Relaxed structures from a DFT study of interstitial W in GeO2 (P3121)

They can include metastable forms and reference structures, such as a clean host or a free molecule. Learned potentials proposed many of the starting structures, and made any amorphous part.

A periodic cell (24 Ge, 48 O and 1 W atoms, charge +3, net moment 1 μB), relaxed in HSE06:
73
Lattice="-4.9875 -8.6387 0 -9.9751 0 0 0 0 -11.3487" pbc="T T T"
Ge -3.837 -6.622 -11.299
Ge -6.159 -1.817 -11.311
Ge -10.745 -1.817 -11.1
O -4.234 -4.892 -10.981
O -9.431 -4.663 -10.87
O -1.868 -0.387 -10.851
O -6.759 -0.302 -10.754
O -8.645 -7.164 -9.952
O -6.104 -2.959 -10.02
O -11.199 -2.915 -9.865
O -13.773 -7.422 -9.799
Ge -5.103 -4.272 -9.514
Ge -10.249 -4.313 -9.363
Ge -7.722 -8.476 -9.327
Ge -7.687 -0.047 -9.286
O -6.071 -5.605 -9.008
O -11.311 -5.614 -8.946
O -8.697 -1.387 -8.873
O -3.74 -1.148 -8.837
O -4.009 -3.849 -8.246
O -6.567 -8.157 -8.1
O -11.651 -8.236 -7.977
O -9.194 -3.97 -8.034
Ge -11.058 -6.656 -7.56
Ge -5.959 -6.607 -7.579
Ge -3.524 -2.323 -7.551
Ge -8.548 -2.452 -7.485
O -9.363 -6.77 -7.209
O -6.88 -2.693 -7.061
O -4.348 -6.91 -7.026
O -1.876 -2.511 -7.041
O -6.89 -5.915 -6.277
O -11.823 -6.025 -6.128
O -9.35 -1.766 -6.104
O -4.39 -1.835 -6.119
Ge -8.55 -6.148 -5.805
Ge -6.054 -2.054 -5.667
Ge -13.464 -6.296 -5.643
Ge -11.009 -1.948 -5.627
O -6.689 -0.523 -5.165
O -4.178 -4.781 -5.117
O -9.095 -4.653 -5.115
O -1.584 -0.361 -5.115
O -8.87 -7.351 -4.564
O -6.241 -3.116 -4.275
O -11.195 -3.012 -4.259
O -13.61 -7.332 -4.249
Ge -7.768 -8.518 -3.996
Ge -5.468 -4.623 -3.982
Ge -10.111 -4.271 -3.759
Ge -7.676 -0.082 -3.817
O -6.526 -5.986 -3.631
O -11.164 -5.547 -3.178
O -8.762 -1.29 -3.202
O -3.594 -1.162 -3.073
O -11.613 -8.323 -2.464
O -7.123 -8.011 -2.332
O -4.866 -4.862 -2.276
O -9.18 -3.874 -2.324
Ge -11.113 -6.766 -1.952
Ge -6.15 -6.427 -1.951
Ge -8.494 -2.352 -1.859
Ge -3.336 -4.211 -1.446
O -6.819 -2.504 -1.4
O -1.712 -2.063 -1.266
W -3.047 -0.803 -1.314
O -9.573 -7.076 -1.178
O -4.883 -7.338 -1.126
O -12.374 -6.075 -0.861
O -7.113 -5.716 -0.683
O -4.468 -1.435 -0.421
O -9.145 -1.684 -0.343
Ge -8.647 -6.122 0.001

A periodic cell (24 Ge, 48 O and 1 W atoms, charge +2), relaxed in HSE06:
73
Lattice="-4.9875 -8.6387 0 -9.9751 0 0 0 0 -11.3487" pbc="T T T"
Ge -8.554 -6.313 -11.301
Ge -6.2 -1.905 -11.274
O -4.328 -4.657 -11.039
O -9.101 -4.694 -10.868
O -1.981 -0.429 -10.814
O -6.774 -0.344 -10.735
O -13.741 -7.071 -9.987
O -8.766 -7.283 -9.88
O -11.173 -2.958 -9.916
O -6.26 -2.984 -9.907
Ge -5.17 -4.304 -9.557
Ge -12.835 -8.435 -9.5
Ge -9.971 -4.21 -9.472
Ge -2.993 -0.129 -9.337
O -8.96 -1.022 -8.979
O -6.197 -5.545 -8.908
O -11.034 -5.447 -8.872
O -3.883 -3.824 -8.451
Ge -2.727 -2.488 -8.545
O -4.625 -0.496 -8.349
O -8.955 -3.699 -8.155
O -6.834 -8.261 -8.088
O -11.954 -7.939 -8.002
Ge -6.204 -6.722 -7.63
Ge -8.669 -2.073 -7.633
Ge -11.269 -6.381 -7.478
O -6.916 -1.871 -7.306
O -1.734 -2.813 -7.137
O -4.591 -6.898 -6.998
W -5.611 -0.655 -6.837
O -9.854 -7.176 -6.701
O -7.164 -6.091 -6.296
O -12.179 -5.7 -6.201
O -9.435 -1.601 -6.167
Ge -5.782 -3.653 -6.145
O -4.623 -1.908 -6.119
Ge -11.099 -1.98 -5.731
Ge -3.75 -6.262 -5.619
Ge -8.686 -6.389 -5.539
O -6.525 -0.101 -5.285
O -9.323 -4.822 -5.203
O -1.935 -0.522 -5.242
O -4.479 -4.786 -5.006
O -6.411 -3.275 -4.461
O -13.696 -7.365 -4.306
O -11.216 -2.983 -4.319
O -8.737 -7.438 -4.178
Ge -12.553 -8.603 -3.85
Ge -10.226 -4.303 -3.789
Ge -2.742 -0.159 -3.732
Ge -5.469 -4.378 -3.526
O -8.57 -1.3 -3.382
O -11.211 -5.629 -3.271
O -6.372 -5.801 -3.172
O -3.817 -1.402 -3.192
O -9.216 -3.845 -2.453
O -6.663 -8.444 -2.397
O -11.605 -8.232 -2.446
O -4.401 -3.936 -2.262
Ge -8.627 -2.291 -1.951
Ge -11.032 -6.684 -1.895
Ge -6.124 -6.889 -1.83
Ge -3.729 -2.402 -1.775
O -4.438 -7.014 -1.425
O -9.408 -6.917 -1.339
O -2.096 -2.72 -1.264
O -7.029 -2.547 -1.31
O -11.928 -6.024 -0.552
O -9.563 -1.636 -0.608
O -6.895 -6.199 -0.437
O -4.538 -1.688 -0.4
Ge -3.626 -6.176 -0.14
Ge -1.211 -1.861 -0.046

A periodic cell (24 Ge, 48 O and 1 W atoms, charge +6), relaxed in DD-RSH-CAM:
73
Lattice="-4.9875 -8.6387 0 -9.9751 0 0 0 0 -11.3487" pbc="T T T"
Ge -8.756 -6.183 -11.237
Ge -6.256 -1.907 -11.221
O -1.964 -0.413 -10.975
O -4.584 -4.668 -10.814
O -9.381 -4.667 -10.665
O -6.9 -0.424 -10.729
O -13.921 -7.176 -10.031
O -8.718 -7.226 -9.847
O -10.915 -2.571 -9.791
O -6.581 -3.006 -9.692
Ge -2.891 -0.034 -9.6
Ge -12.811 -8.321 -9.494
Ge -5.321 -4.399 -9.315
Ge -10.287 -4.215 -9.314
O -3.85 -1.23 -8.884
O -8.743 -1.127 -8.839
O -6.377 -5.615 -8.715
O -11.33 -5.308 -8.578
O -6.399 -8.54 -8.425
Ge -7.744 -2.561 -8.362
O -11.782 -8.03 -8.19
O -4.271 -3.845 -8.104
O -9.275 -3.366 -8.12
Ge -10.5 -1.576 -8.147
Ge -6.091 -6.906 -7.618
Ge -3.527 -2.366 -7.619
Ge -11.154 -6.623 -7.441
O -1.82 -2.445 -7.387
O -4.457 -7.036 -7.154
O -9.523 -6.917 -7.061
O -6.833 -2.549 -6.975
O -9.77 -1.198 -6.482
O -6.988 -6.78 -6.182
O -4.232 -1.876 -6.137
O -12.03 -6.33 -5.984
Ge -8.614 -6.57 -5.656
Ge -13.694 -6.535 -5.687
Ge -5.845 -2.071 -5.62
O -9.024 -4.991 -5.112
O -6.435 -0.554 -5.045
O -4.329 -5.177 -4.917
W -10.038 -1.187 -4.757
O -13.857 -8.046 -4.642
O -1.603 -0.471 -4.483
O -6.152 -3.166 -4.357
O -10.438 -2.851 -4.39
O -8.946 -7.607 -4.32
Ge -9.941 -4.492 -3.779
Ge -7.426 -0.056 -3.783
Ge -5.322 -4.506 -3.683
Ge -3.041 -0.035 -3.389
O -8.607 -1.385 -3.345
O -6.49 -5.662 -3.196
O -11.216 -5.464 -3.214
O -3.881 -1.444 -2.979
O -11.883 -7.994 -2.369
O -9.076 -3.998 -2.382
O -4.397 -4.055 -2.295
O -7.071 -8.132 -2.106
Ge -6.381 -6.592 -1.759
Ge -11.253 -6.469 -1.806
Ge -8.626 -2.465 -1.844
Ge -3.808 -2.582 -1.673
O -4.731 -6.85 -1.367
O -9.69 -6.807 -1.185
O -7.044 -2.529 -1.247
O -2.177 -2.823 -1.138
O -9.646 -1.649 -0.752
O -12.216 -5.888 -0.514
O -7.164 -5.875 -0.411
O -4.613 -1.941 -0.261
Ge -3.879 -6.131 -0.081
Ge -1.234 -1.871 -0.101

A periodic cell (24 Ge, 48 O and 1 W atoms, charge +5, net moment 1 μB), relaxed in DD-RSH-CAM:
73
Lattice="-4.9875 -8.6387 0 -9.9751 0 0 0 0 -11.3487" pbc="T T T"
Ge -6.043 -2.099 -11.277
Ge -13.461 -6.346 -11.199
Ge -11.006 -2.103 -11.209
Ge -8.673 -6.332 -11.11
O -4.145 -4.842 -10.773
O -6.797 -0.624 -10.837
O -1.612 -0.57 -10.724
O -9.262 -4.907 -10.438
O -8.747 -7.644 -10.091
O -13.698 -7.501 -9.971
O -6.207 -3.185 -9.972
O -11.199 -3.072 -9.792
Ge -7.767 -0.211 -9.49
Ge -5.177 -4.444 -9.444
Ge -2.704 -0.224 -9.439
Ge -10.434 -4.479 -9.268
O -6.141 -5.831 -9.101
O -8.797 -1.509 -8.982
O -3.722 -1.495 -8.931
O -11.539 -5.669 -8.771
O -11.846 -8.408 -8.08
O -6.905 -8.266 -8.034
O -4.334 -4.017 -8.002
O -9.371 -4.062 -7.818
Ge -6.271 -6.732 -7.646
Ge -11.37 -6.871 -7.528
Ge -3.737 -2.475 -7.525
Ge -8.761 -2.344 -7.508
O -9.704 -6.769 -7.105
O -7.213 -2.721 -6.908
O -4.81 -7.046 -6.788
O -2.168 -2.684 -6.836
O -7.219 -5.764 -6.557
Ge -8.864 -5.383 -6.603
O -4.658 -1.755 -6.247
O -9.659 -1.645 -6.244
O -12.167 -6.351 -6.081
Ge -3.822 -6.283 -5.667
Ge -6.263 -1.933 -5.724
Ge -1.268 -1.866 -5.647
O -6.956 -0.441 -5.179
O -4.23 -4.746 -5.083
O -9.295 -4.622 -5.148
O -1.854 -0.323 -5.109
O -6.26 -2.906 -4.274
O -11.151 -2.786 -4.16
O -13.923 -7.366 -4.07
O -8.449 -6.964 -3.794
Ge -10.3 -4.211 -3.84
Ge -5.081 -4.015 -3.801
Ge -7.681 -8.579 -3.7
Ge -7.663 -0.069 -3.69
O -5.975 -5.475 -3.163
O -11.267 -5.426 -3.151
O -8.69 -1.264 -3.014
O -3.64 -1.107 -2.968
Ge -5.058 -6.969 -2.715
O -8.884 -4.093 -2.619
O -11.583 -8.079 -2.525
O -6.584 -7.771 -2.523
W -7.834 -5.869 -2.483
O -4.077 -3.756 -2.474
Ge -11.159 -6.561 -1.866
Ge -8.45 -2.473 -1.804
Ge -3.501 -2.322 -1.722
O -4.127 -6.982 -1.351
O -9.447 -6.563 -1.389
O -6.836 -2.746 -1.356
O -1.901 -2.655 -1.24
O -7.282 -5.852 -0.765
O -11.822 -6.124 -0.363
O -9.387 -2.135 -0.44
O -4.431 -1.781 -0.406

A periodic cell (24 Ge, 48 O and 1 W atoms, charge +4), relaxed in DD-RSH-CAM:
73
Lattice="-4.9875 -8.6387 0 -9.9751 0 0 0 0 -11.3487" pbc="T T T"
Ge -6.172 -1.942 -11.296
O -4.419 -4.701 -11.052
O -1.701 -0.342 -10.933
O -9.228 -4.655 -10.85
O -6.763 -0.419 -10.728
O -8.772 -7.25 -9.96
O -13.554 -7.021 -9.948
O -6.182 -2.953 -9.895
O -11.304 -2.919 -9.847
Ge -7.684 -8.517 -9.61
Ge -5.176 -4.306 -9.572
Ge -12.78 -8.46 -9.532
Ge -10.007 -4.131 -9.449
O -3.525 -1.307 -9.096
O -6.15 -5.513 -8.853
O -8.942 -0.907 -8.899
O -11.018 -5.349 -8.778
Ge -2.705 -2.698 -8.558
O -3.84 -3.961 -8.49
O -6.716 -8.182 -8.235
O -8.98 -3.567 -8.21
O -11.743 -7.998 -8.062
Ge -6.153 -6.703 -7.626
Ge -8.728 -1.992 -7.6
Ge -11.26 -6.37 -7.491
O -1.753 -2.682 -7.167
O -7.031 -1.736 -7.136
O -4.604 -6.938 -6.93
O -9.924 -7.262 -6.681
W -5.934 -0.454 -6.499
O -7.213 -6.125 -6.37
O -4.593 -1.435 -6.296
O -12.2 -5.886 -6.179
Ge -5.799 -3.728 -6.146
O -9.49 -1.616 -6.138
Ge -1.15 -1.97 -5.702
Ge -8.677 -6.442 -5.555
Ge -3.785 -6.301 -5.574
O -9.374 -4.923 -5.253
O -1.883 -0.521 -5.183
O -4.548 -4.834 -5.049
O -6.657 -0.181 -4.943
O -6.343 -3.285 -4.516
O -11.233 -3.079 -4.41
O -8.735 -7.488 -4.234
O -13.78 -7.34 -4.23
Ge -10.239 -4.353 -3.851
Ge -2.724 -0.146 -3.723
Ge -12.793 -8.55 -3.545
Ge -5.452 -4.382 -3.528
O -11.221 -5.645 -3.305
O -3.746 -1.421 -3.232
O -8.706 -1.291 -3.176
O -6.34 -5.765 -3.123
O -9.207 -3.902 -2.551
O -6.718 -8.364 -2.387
O -11.759 -8.132 -2.278
O -4.371 -3.917 -2.324
Ge -11.108 -6.588 -1.876
Ge -8.641 -2.435 -1.879
Ge -6.167 -6.852 -1.788
Ge -3.736 -2.397 -1.828
O -4.522 -7.037 -1.313
O -9.506 -6.823 -1.337
O -7.047 -2.609 -1.275
O -2.143 -2.7 -1.24
O -12.009 -5.89 -0.595
O -9.549 -1.914 -0.494
O -4.58 -1.681 -0.52
O -7 -6.167 -0.448
Ge -3.647 -6.168 -0.117
Ge -1.216 -1.893 -0.08
Ge -8.647 -6.213 0

A periodic cell (24 Ge, 48 O and 1 W atoms, charge +3, net moment 1 μB), relaxed in DD-RSH-CAM:
73
Lattice="-4.9875 -8.6387 0 -9.9751 0 0 0 0 -11.3487" pbc="T T T"
Ge -3.884 -6.663 -11.316
Ge -8.683 -6.11 -11.336
Ge -6.125 -1.808 -11.322
Ge -10.758 -1.821 -11.128
O -4.277 -4.957 -10.98
O -1.888 -0.443 -10.852
O -9.388 -4.658 -10.799
O -6.746 -0.341 -10.733
O -6.021 -2.966 -10.079
O -8.596 -7.188 -10.003
O -11.15 -2.901 -9.887
O -13.735 -7.452 -9.845
Ge -5.076 -4.266 -9.516
Ge -7.7 -8.483 -9.36
Ge -10.226 -4.269 -9.341
Ge -7.654 -0.037 -9.294
O -6.038 -5.548 -8.955
O -11.273 -5.551 -8.916
O -8.616 -1.366 -8.832
O -3.699 -1.113 -8.804
O -3.956 -3.795 -8.325
O -6.554 -8.104 -8.171
O -11.645 -8.159 -8.021
O -9.204 -3.898 -8.027
Ge -11.065 -6.61 -7.565
Ge -5.978 -6.594 -7.581
Ge -3.513 -2.31 -7.566
Ge -8.533 -2.42 -7.464
O -9.4 -6.705 -7.185
O -4.388 -6.878 -7.024
O -6.909 -2.705 -6.997
O -1.897 -2.472 -7.022
O -6.925 -5.97 -6.288
O -11.871 -6.042 -6.16
O -4.417 -1.903 -6.163
O -9.375 -1.754 -6.128
Ge -8.561 -6.153 -5.793
Ge -13.479 -6.333 -5.656
Ge -6.035 -2.115 -5.638
Ge -11.004 -1.949 -5.634
O -4.195 -4.87 -5.07
O -9.089 -4.701 -5.059
O -6.644 -0.609 -5.106
O -1.58 -0.402 -5.079
O -8.835 -7.385 -4.602
O -13.57 -7.401 -4.315
O -6.175 -3.179 -4.273
O -11.14 -3.02 -4.299
Ge -7.758 -8.523 -3.997
Ge -5.452 -4.68 -3.943
Ge -7.635 -0.097 -3.818
Ge -10.096 -4.256 -3.743
O -6.509 -6.016 -3.605
O -11.138 -5.505 -3.155
O -8.699 -1.272 -3.167
O -3.568 -1.16 -3.091
O -11.62 -8.251 -2.487
O -7.171 -8.012 -2.335
O -4.885 -4.913 -2.252
O -9.188 -3.814 -2.333
Ge -11.16 -6.711 -1.956
Ge -6.205 -6.452 -1.944
Ge -8.491 -2.329 -1.841
Ge -3.436 -4.244 -1.364
O -6.841 -2.477 -1.366
O -1.695 -2.06 -1.28
W -3.034 -0.845 -1.343
O -4.969 -7.338 -1.094
O -9.677 -6.977 -1.128
O -12.494 -6.078 -0.933
O -7.186 -5.745 -0.727
O -4.477 -1.386 -0.463
O -9.177 -1.676 -0.361

A periodic cell (24 Ge, 48 O and 1 W atoms, charge +2), relaxed in DD-RSH-CAM:
73
Lattice="-4.9875 -8.6387 0 -9.9751 0 0 0 0 -11.3487" pbc="T T T"
Ge -8.608 -6.367 -11.295
Ge -6.187 -1.902 -11.276
O -4.373 -4.71 -11.052
O -9.148 -4.782 -10.816
O -1.965 -0.472 -10.798
O -6.742 -0.378 -10.684
O -13.656 -7.065 -9.997
O -8.807 -7.394 -9.941
O -11.172 -2.967 -9.908
O -6.198 -2.983 -9.938
Ge -5.139 -4.292 -9.573
Ge -12.793 -8.423 -9.492
Ge -9.982 -4.216 -9.456
Ge -2.967 -0.148 -9.34
O -8.919 -0.974 -8.962
O -6.111 -5.525 -8.887
O -11.001 -5.415 -8.783
Ge -2.683 -2.489 -8.585
O -3.838 -3.779 -8.54
O -6.817 -8.205 -8.157
O -8.952 -3.633 -8.215
O -4.582 -0.48 -8.239
O -11.929 -7.922 -8.013
Ge -8.637 -2.047 -7.66
Ge -6.212 -6.701 -7.643
Ge -11.294 -6.389 -7.447
O -6.917 -1.834 -7.336
O -1.763 -2.762 -7.152
O -4.659 -6.896 -6.932
W -5.631 -0.654 -6.819
O -9.922 -7.164 -6.642
O -7.243 -6.112 -6.38
O -12.253 -5.723 -6.225
O -9.435 -1.644 -6.215
Ge -5.764 -3.65 -6.08
O -4.696 -1.889 -6.057
Ge -11.069 -1.996 -5.758
Ge -8.701 -6.417 -5.559
Ge -3.787 -6.266 -5.603
O -6.586 -0.096 -5.308
O -9.293 -4.873 -5.159
O -1.882 -0.57 -5.222
O -4.522 -4.814 -4.982
O -6.381 -3.299 -4.429
O -11.157 -3.02 -4.39
O -13.682 -7.343 -4.296
O -8.678 -7.487 -4.242
Ge -12.561 -8.581 -3.867
Ge -10.183 -4.294 -3.796
Ge -2.701 -0.174 -3.755
Ge -5.458 -4.391 -3.493
O -8.537 -1.261 -3.347
O -11.169 -5.576 -3.248
O -3.731 -1.414 -3.186
O -6.348 -5.777 -3.096
O -11.612 -8.168 -2.504
O -9.193 -3.784 -2.494
O -6.666 -8.411 -2.431
O -4.398 -3.898 -2.272
Ge -8.625 -2.262 -1.95
Ge -11.06 -6.653 -1.916
Ge -6.152 -6.899 -1.804
Ge -3.717 -2.395 -1.782
O -4.497 -7.03 -1.37
O -9.471 -6.884 -1.333
O -7.069 -2.5 -1.267
O -2.126 -2.715 -1.217
O -11.99 -6.028 -0.612
O -9.598 -1.678 -0.63
O -4.565 -1.692 -0.456
O -6.972 -6.274 -0.437
Ge -3.647 -6.195 -0.141
Ge -1.211 -1.88 -0.037

A periodic cell (24 Ge and 48 O atoms), relaxed in HSE06:
72
Lattice="-4.9875 -8.6387 0 -9.9751 0 0 0 0 -11.3487" pbc="T T T"
O -9.272 -4.756 -10.876
O -1.793 -0.45 -10.876
O -4.241 -4.752 -10.844
O -6.772 -0.43 -10.848
O -13.789 -7.37 -10.008
O -8.747 -7.335 -9.982
O -11.26 -3.029 -9.981
O -6.282 -3.043 -10.015
Ge -10.241 -4.344 -9.485
Ge -5.249 -4.335 -9.487
Ge -7.768 -0.025 -9.478
Ge -2.748 -0.018 -9.483
O -11.25 -5.66 -8.969
O -6.264 -5.645 -8.968
O -8.783 -1.337 -8.966
O -3.787 -1.301 -8.945
O -6.707 -8.258 -8.135
O -11.777 -8.242 -8.101
O -9.233 -3.946 -8.121
O -4.272 -3.912 -8.11
Ge -11.125 -6.718 -7.59
Ge -6.12 -6.714 -7.6
Ge -8.628 -2.405 -7.597
Ge -3.648 -2.381 -7.584
O -9.49 -6.984 -7.07
O -4.482 -6.932 -7.072
O -6.98 -2.607 -7.091
O -2.004 -2.62 -7.079
O -6.993 -6.089 -6.229
O -11.969 -6.048 -6.218
O -9.477 -1.776 -6.213
O -4.497 -1.746 -6.203
Ge -8.63 -6.326 -5.703
Ge -3.633 -6.287 -5.694
Ge -11.12 -1.997 -5.698
Ge -6.141 -1.981 -5.698
O -9.247 -4.791 -5.183
O -4.249 -4.751 -5.169
O -1.747 -0.455 -5.169
O -6.751 -0.445 -5.169
O -13.75 -7.358 -4.328
O -8.765 -7.386 -4.328
O -11.266 -3.075 -4.341
O -6.298 -3.068 -4.346
Ge -10.237 -4.371 -3.814
Ge -5.272 -4.362 -3.812
Ge -2.754 -0.051 -3.807
Ge -7.752 -0.03 -3.805
O -11.261 -5.664 -3.276
O -6.283 -5.689 -3.32
O -3.767 -1.365 -3.301
O -8.787 -1.327 -3.293
O -9.24 -3.939 -2.454
O -11.753 -8.267 -2.428
O -6.761 -8.271 -2.427
O -4.314 -3.937 -2.414
Ge -11.136 -6.732 -1.907
Ge -6.155 -6.727 -1.925
Ge -8.646 -2.398 -1.926
Ge -3.667 -2.407 -1.908
O -9.497 -6.974 -1.379
O -4.508 -6.928 -1.411
O -2.03 -2.666 -1.381
O -7.006 -2.617 -1.403
O -7.004 -6.049 -0.564
O -9.506 -1.755 -0.553
O -4.521 -1.719 -0.553
O -11.992 -6.078 -0.54
Ge -8.638 -6.294 -0.024
Ge -3.659 -6.3 -0.024
Ge -6.157 -1.966 -0.029
Ge -1.165 -1.99 -0.03

A periodic cell (24 Ge and 48 O atoms), relaxed in DD-RSH-CAM:
72
Lattice="-4.9875 -8.6387 0 -9.9751 0 0 0 0 -11.3487" pbc="T T T"
O -9.287 -4.829 -10.837
O -4.286 -4.843 -10.83
O -6.772 -0.508 -10.827
O -1.776 -0.502 -10.83
O -13.72 -7.409 -10.012
O -8.719 -7.389 -10.02
O -11.233 -3.073 -10.018
O -6.245 -3.085 -10.042
Ge -10.238 -4.363 -9.483
Ge -5.243 -4.359 -9.488
Ge -7.732 -0.053 -9.476
Ge -2.734 -0.035 -9.48
O -11.238 -5.642 -8.931
O -6.242 -5.629 -8.918
O -8.727 -1.333 -8.924
O -3.739 -1.304 -8.92
O -6.731 -8.219 -8.152
O -4.254 -3.893 -8.163
O -11.738 -8.229 -8.144
O -9.25 -3.915 -8.149
Ge -11.136 -6.721 -7.596
Ge -6.141 -6.712 -7.588
Ge -8.642 -2.414 -7.59
Ge -3.653 -2.393 -7.595
O -9.523 -6.945 -7.059
O -4.533 -6.931 -7.038
O -7.035 -2.643 -7.043
O -2.048 -2.627 -7.043
O -12.01 -6.12 -6.244
O -7.034 -6.122 -6.245
O -9.526 -1.813 -6.244
O -4.546 -1.803 -6.249
Ge -13.618 -6.336 -5.694
Ge -8.645 -6.349 -5.708
Ge -11.135 -2.033 -5.698
Ge -6.151 -2.04 -5.698
O -9.25 -4.848 -5.147
O -4.242 -4.83 -5.137
O -6.762 -0.539 -5.142
O -1.758 -0.527 -5.143
O -13.71 -7.416 -4.362
O -8.744 -7.433 -4.378
O -11.23 -3.115 -4.366
O -6.239 -3.12 -4.365
Ge -10.225 -4.386 -3.81
Ge -5.228 -4.382 -3.804
Ge -7.735 -0.064 -3.81
Ge -2.75 -0.063 -3.819
O -11.222 -5.663 -3.256
O -6.209 -5.674 -3.258
O -8.752 -1.328 -3.255
O -3.748 -1.347 -3.275
O -11.753 -8.24 -2.468
O -6.793 -8.234 -2.463
O -9.254 -3.913 -2.473
O -4.271 -3.907 -2.456
Ge -11.156 -6.733 -1.911
Ge -6.17 -6.737 -1.912
Ge -8.659 -2.406 -1.919
Ge -3.669 -2.4 -1.92
O -7.049 -2.622 -1.374
O -2.066 -2.627 -1.357
O -9.558 -6.976 -1.345
O -4.578 -6.998 -1.33
O -12.061 -6.114 -0.595
O -7.07 -6.089 -0.598
O -9.543 -1.802 -0.575
O -4.557 -1.784 -0.583
Ge -3.677 -6.353 -0.017
Ge -8.668 -6.333 -0.025
Ge -6.164 -2.012 -0.035
Ge -1.175 -2.014 -0.021

A periodic cell (24 Ge, 48 O and 1 W atoms, charge +6), relaxed in HSE06:
73
Lattice="-4.9875 -8.6387 0 -9.9751 0 0 0 0 -11.3487" pbc="T T T"
Ge -8.726 -6.192 -11.263
Ge -6.236 -1.879 -11.236
O -1.958 -0.382 -10.966
O -4.543 -4.63 -10.837
O -6.888 -0.362 -10.783
O -9.366 -4.642 -10.731
O -13.948 -7.164 -9.995
O -8.786 -7.23 -9.841
O -10.962 -2.595 -9.776
O -6.561 -2.997 -9.705
Ge -2.936 -0.05 -9.585
Ge -12.808 -8.325 -9.486
Ge -5.307 -4.406 -9.318
Ge -10.287 -4.257 -9.342
O -3.903 -1.271 -8.87
O -8.756 -1.167 -8.864
O -6.433 -5.61 -8.747
O -11.373 -5.368 -8.646
O -6.44 -8.545 -8.379
Ge -7.743 -2.603 -8.353
O -11.763 -8.111 -8.147
O -9.261 -3.462 -8.096
Ge -10.521 -1.587 -8.127
O -4.255 -3.92 -8.048
Ge -6.097 -6.881 -7.607
Ge -3.532 -2.402 -7.578
Ge -11.138 -6.65 -7.447
O -1.807 -2.493 -7.316
O -4.429 -7.023 -7.187
O -9.469 -6.913 -7.097
O -6.808 -2.619 -6.966
O -9.724 -1.211 -6.47
O -6.941 -6.7 -6.119
O -4.211 -1.876 -6.07
O -11.994 -6.295 -5.965
Ge -13.689 -6.482 -5.694
Ge -8.608 -6.509 -5.648
Ge -5.859 -2.061 -5.591
O -9.051 -4.9 -5.148
O -6.448 -0.494 -5.087
O -4.319 -5.06 -4.984
W -10.077 -1.159 -4.746
O -13.899 -7.987 -4.603
O -1.657 -0.407 -4.567
O -10.537 -2.822 -4.353
O -9.008 -7.532 -4.287
O -6.229 -3.127 -4.287
Ge -9.998 -4.482 -3.778
Ge -7.439 -0.035 -3.779
Ge -5.339 -4.494 -3.688
O -8.627 -1.395 -3.361
Ge -3.08 -0.01 -3.403
O -6.489 -5.715 -3.24
O -11.284 -5.493 -3.24
O -3.934 -1.451 -3.044
O -9.108 -4.032 -2.352
O -11.876 -8.053 -2.312
O -4.39 -4.088 -2.273
O -7.046 -8.196 -2.104
Ge -6.339 -6.634 -1.771
Ge -11.229 -6.493 -1.8
Ge -8.618 -2.479 -1.833
Ge -3.799 -2.573 -1.697
O -4.659 -6.892 -1.399
O -9.622 -6.848 -1.252
O -6.999 -2.567 -1.277
O -2.13 -2.82 -1.206
O -9.597 -1.61 -0.708
O -12.146 -5.883 -0.459
O -7.096 -5.89 -0.394
O -4.563 -1.875 -0.262
Ge -3.845 -6.131 -0.08
Ge -1.225 -1.859 -0.107

A periodic cell (24 Ge, 48 O and 1 W atoms, charge +5, atomic moments summing to 1 μB), relaxed in r2SCAN:
73
Lattice="-4.9875 -8.6387 0 -9.9751 0 0 0 0 -11.3487" pbc="T T T"
Ge -6.028 -2.021 -11.28
Ge -13.515 -6.305 -11.174
Ge -10.982 -2.044 -11.209
Ge -8.639 -6.301 -11.06
O -6.79 -0.479 -10.899
O -4.254 -4.75 -10.848
O -1.659 -0.465 -10.797
O -9.235 -4.765 -10.518
O -8.855 -7.582 -9.942
O -13.815 -7.436 -9.874
O -6.324 -3.086 -9.912
O -11.293 -3.02 -9.759
Ge -7.805 -0.181 -9.493
Ge -5.287 -4.423 -9.441
Ge -2.755 -0.24 -9.428
Ge -10.446 -4.456 -9.282
O -6.304 -5.85 -9.151
O -3.821 -1.554 -8.975
O -8.875 -1.52 -9.027
O -11.554 -5.718 -8.815
O -11.841 -8.494 -8.021
O -6.872 -8.388 -7.972
O -4.36 -4.125 -7.96
O -9.337 -4.087 -7.8
Ge -6.247 -6.785 -7.643
Ge -11.321 -6.907 -7.505
Ge -3.693 -2.546 -7.527
Ge -8.7 -2.346 -7.504
O -9.604 -6.874 -7.086
O -7.076 -2.754 -6.998
O -4.667 -7.087 -6.905
O -2.036 -2.77 -6.943
Ge -8.811 -5.414 -6.555
O -7.114 -5.793 -6.438
O -4.504 -1.738 -6.163
O -9.531 -1.621 -6.147
O -12.053 -6.239 -6.028
Ge -3.78 -6.213 -5.704
Ge -6.191 -1.897 -5.743
Ge -1.229 -1.866 -5.679
O -6.889 -0.339 -5.262
O -4.218 -4.619 -5.162
O -1.834 -0.263 -5.192
O -9.223 -4.566 -5.085
O -6.318 -2.835 -4.219
O -13.911 -7.353 -4.115
O -11.268 -2.777 -4.133
O -8.549 -6.993 -3.849
Ge -10.371 -4.229 -3.811
Ge -5.1 -3.992 -3.782
Ge -7.744 -8.633 -3.749
Ge -7.651 -0.082 -3.721
O -11.381 -5.504 -3.179
O -6.029 -5.505 -3.233
O -8.78 -1.286 -3.104
O -3.753 -1.228 -3.08
Ge -5.083 -7.013 -2.728
O -6.655 -7.827 -2.493
W -7.882 -5.905 -2.513
O -8.95 -4.12 -2.539
O -11.548 -8.215 -2.449
O -4.078 -3.889 -2.384
Ge -11.196 -6.616 -1.817
Ge -8.448 -2.455 -1.81
Ge -3.475 -2.369 -1.722
O -14.054 -7.079 -1.353
O -9.443 -6.632 -1.357
O -6.769 -2.725 -1.415
O -1.797 -2.673 -1.316
O -7.237 -5.841 -0.782
O -9.294 -2.002 -0.361
O -4.348 -1.718 -0.353
O -11.817 -6.061 -0.281
